WZrC2 (P3m1)

This crystal was modelled from WSiC2 (P63mc; itself made from SiC by substitution) by rearranging the Si and W atoms into a pattern of space group P3m1, then replacing Si by Zr.

PBEsol: plane-wave DFT (GPAW), gave the structure
MACE-MPA-0: machine-learned potential, relaxed for itself

Computing times, on virtual CPUs of a shared server
Method | k-points | One run
PBEsol (GPAW) | 11×11×1 | 95 s on 6 CPUs
r2SCAN+rVV10 (VASP) | 11×11×1 | not given
MACE-MPA-0 | n/a | under 1 s on 1 CPU
One run is the wall time to compute the 16-atom cell from scratch, at fixed geometry with those k-points, plus any analysis of its bands, orbitals and charges, which differs between methods.

An atom moved by 1.1 Å as the cell relaxed, so its bonds may not be those that it was built with. The cell's proportions changed by 36% as it relaxed. A machine-learned potential finds that this structure, once disturbed, distorts and gains at least 294 meV per atom. The density of states is a broadened average over interpolated bands, and can be 20% or more from the value at the Fermi level itself. The formation energy's elemental references include diamond-cubic C.

The crystal is trigonal (P3m1). Its primitive cell in extended XYZ format, in Å:
16
Lattice="1.8061 3.1283 0 -3.6123 0 0 0 0 19.121" pbc="T T T"
C 0 2.086 1.951
C 0 2.086 12.631
C -1.806 1.043 7.336
C -1.806 1.043 16.922
C 0 0 4.625
C 0 0 14.757
C 0 0 10.25
C 0 0 19.083
Zr 0 0 2.411
Zr 0 0 7.975
Zr -1.806 1.043 5.204
Zr -1.806 1.043 14.659
W 0 0 12.473
W 0 0 16.87
W 0 2.086 0.004
W 0 2.086 10.561

At 0 K, MACE-MPA-0 finds it unstable, with imaginary vibration in a supercell of 64 atoms (down to 54i cm⁻¹).

Formation energy (eV/atom): PBEsol gives −0.025, MACE-MPA-0 gives −0.008
Volume per atom (Å³): PBEsol gives 13.50, MACE-MPA-0 gives 14.03
Bulk modulus (GPa): MACE-MPA-0 gives 192
Density of states within 0.4 eV of E_F (states/eV per atom): PBEsol gives 0.36

It has no band gap in PBEsol, and the states at the Fermi level are mainly W d.